Computed properties of La3Cu (Cmcm)

The starting structure is a calculated one from the Alexandria database (agm002335461).

How was it computed?
We optimised the atoms and lattice with plane-wave r2SCAN in VASP, keeping the symmetry. We then ran BEEF-vdW (VASP) on the result. For comparison we relaxed it with PBEsol (VASP) and the machine-learned potential PET-OMat-S.

Computing times, on virtual CPUs of a shared Intel Xeon server
Method | k-points | One run
r2SCAN (VASP) | 11×11×4 | not given
r2SCAN (GPAW) | 11×11×4 | 2.1 h on 8 CPUs
PBEsol (VASP) | 11×11×4 | not given
BEEF-vdW (VASP) | 11×11×4 | not given
PET-OMat-S | n/a | under 1 s on 1 CPU
One run is the wall time to compute the 8-atom cell from scratch, at fixed geometry with those k-points, plus any analysis of its bands, orbitals and charges, which differs between methods.

BEEF-vdW is a GGA with nonlocal correlation for dispersion forces, fitted with surface chemistry in mind. The density of states is a broadened average over interpolated bands, and can be 20% or more from the value at the Fermi level itself.

Where are the atoms?
The crystal is orthorhombic (Cmcm). Its primitive cell in POSCAR format:
La3Cu
1.0
1.9199 -6.2538 0
1.9199 6.2538 0
0 0 10.2037
Cu La
2 6
Direct
0.2312 0.7688 0.25
0.7688 0.2312 0.75
0.9242 0.0758 0.25
0.0758 0.9242 0.75
0.6348 0.3652 0.0547
0.3652 0.6348 0.9453
0.3652 0.6348 0.5547
0.6348 0.3652 0.4453

What does the calculation predict?
Formation energy (eV/atom): r2SCAN gives −0.078, PBEsol gives −0.062, PET-OMat-S gives −0.086
Volume per atom (Å³): r2SCAN gives 30.63, PBEsol gives 28.49, PET-OMat-S gives 30.53
Bulk modulus (GPa): PET-OMat-S gives 33
Density of states at E_F (states/eV per atom): r2SCAN gives 1.10, PBEsol gives 1.12, BEEF-vdW gives 1.29

It has no band gap in r2SCAN.

What is known of its stability?
At 0 K, PET-OMat-S finds no imaginary vibration in a supercell of 32 atoms.